Relaxed structures: InSnS3

In InSnS3, every S atom was replaced by O or Te. Each began in the structure of InSnS3, and the atoms and the lattice relaxed within its symmetry.

InSnS3 (P-31m), relaxed in LDA (VASP):
{"group": "P-31m", "cell": {"a": 6.431, "c": 6.55}, "sites": [["In", "2c", "1/3", "2/3", 0], ["S", "6k", 0, 0.3722, 0.2602], ["Sn", "2e", 0, 0, 0.2029]]}

InSnS3 (P-31m), relaxed in optPBE-vdW (VASP):
{"group": "P-31m", "cell": {"a": 6.605, "c": 6.859}, "sites": [["In", "2c", "1/3", "2/3", 0], ["S", "6k", 0, 0.3681, 0.2543], ["Sn", "2e", 0, 0, 0.1969]]}

InSnO3 (P-31m), relaxed in rVV10 (our DFT code):
{"group": "P-31m", "cell": {"a": 5.57, "c": 6.641}, "sites": [["In", "2c", "1/3", "2/3", 0], ["O", "6k", 0, 0.3393, 0.1805], ["Sn", "2e", 0, 0, 0.2866]]}

InSnO3 (P-31m), relaxed in optPBE-vdW (VASP):
{"group": "P-31m", "cell": {"a": 5.566, "c": 6.638}, "sites": [["In", "2c", "1/3", "2/3", 0], ["O", "6k", 0, 0.3388, 0.1801], ["Sn", "2e", 0, 0, 0.2866]]}

InSnO3 (P-31m), relaxed in HSE06+D3(BJ) (our DFT code):
{"group": "P-31m", "cell": {"a": 5.438, "c": 6.514}, "sites": [["In", "2c", "1/3", "2/3", 0], ["O", "6k", 0, 0.337, 0.1795], ["Sn", "2e", 0, 0, 0.2888]]}

InSnTe3 (P-31m), relaxed in LDA (VASP):
{"group": "P-31m", "cell": {"a": 7.237, "c": 7.174}, "sites": [["In", "2c", "1/3", "2/3", 0], ["Sn", "2e", 0, 0, 0.1903], ["Te", "6k", 0, 0.3713, 0.2693]]}

InSnTe3 (P-31m), relaxed in optPBE-vdW (VASP):
{"group": "P-31m", "cell": {"a": 7.468, "c": 7.546}, "sites": [["In", "2c", "1/3", "2/3", 0], ["Sn", "2e", 0, 0, 0.1853], ["Te", "6k", 0, 0.3676, 0.2622]]}
